ScCuInO4 (R3m)

ScCuInO4 was modelled from ScZnInO4 (R3m; itself made from InGaZnO4 by substitution) by replacing Zn by Cu.

How was it computed?
LDA: plane-wave DFT, gave the structure
SevenNet-l3i5: machine-learned potential, relaxed for itself

Computing times, on virtual CPUs of a shared Intel Xeon (Granite Rapids) server
Method | k-points | One run
LDA | 12×12×12 | 2 min on 4 CPUs
HSEsol | 7×7×7 | 3.5 min on 8 CPUs
SevenNet-l3i5 | n/a | under 1 s on 1 CPU
One run is the wall time to compute the 7-atom cell from scratch, at fixed geometry with those k-points, plus any analysis of its bands, orbitals and charges, which differs between methods.

The density of states is a broadened average over interpolated bands, and can be 20% or more from the value at the Fermi level itself. LDA often misses the gap of magnetic compounds like this one. Bulk ScCuInO4 was computed with parallel spins. At its relaxed geometry under LDA, the lower of two antiparallel starts ends within 15 meV per magnetic atom, so the true order is left open.

What does the calculation predict?
Property | Method and value
Formation energy (eV/atom) | LDA gives −2.129, SevenNet-l3i5 gives −1.855
Spin moment per atom (μB) | LDA gives 0.14
Volume per atom (Å³) | LDA gives 11.83, SevenNet-l3i5 gives 12.79
Bulk modulus (GPa) | SevenNet-l3i5 gives 131
Density of states at E_F (states/eV per atom) | LDA gives 0.27

It has no band gap in LDA, and the states at the Fermi level are mainly Cu d and O p.

What is known of its stability?
At 0 K, SevenNet-l3i5 finds it unstable, with imaginary vibration in a supercell of 28 atoms (down to 60i cm⁻¹).

Where are the atoms?
The crystal is trigonal (R3m). Its primitive cell in JSON:
{"lattice_angstrom": [[3.4266, 0.0, 0.0], [-1.7133, -2.9675, 0.0], [0.0, 1.9783, -8.147]], "species": ["O", "O", "O", "O", "Sc", "Cu", "In"], "fractional": [[0.7071, 0.4142, 0.1213], [0.2935, 0.587, 0.8805], [0.8728, 0.7457, 0.6185], [0.126, 0.252, 0.378], [0.2106, 0.4212, 0.6317], [0.7851, 0.5701, 0.3552], [0.0049, 0.0098, 0.0146]]}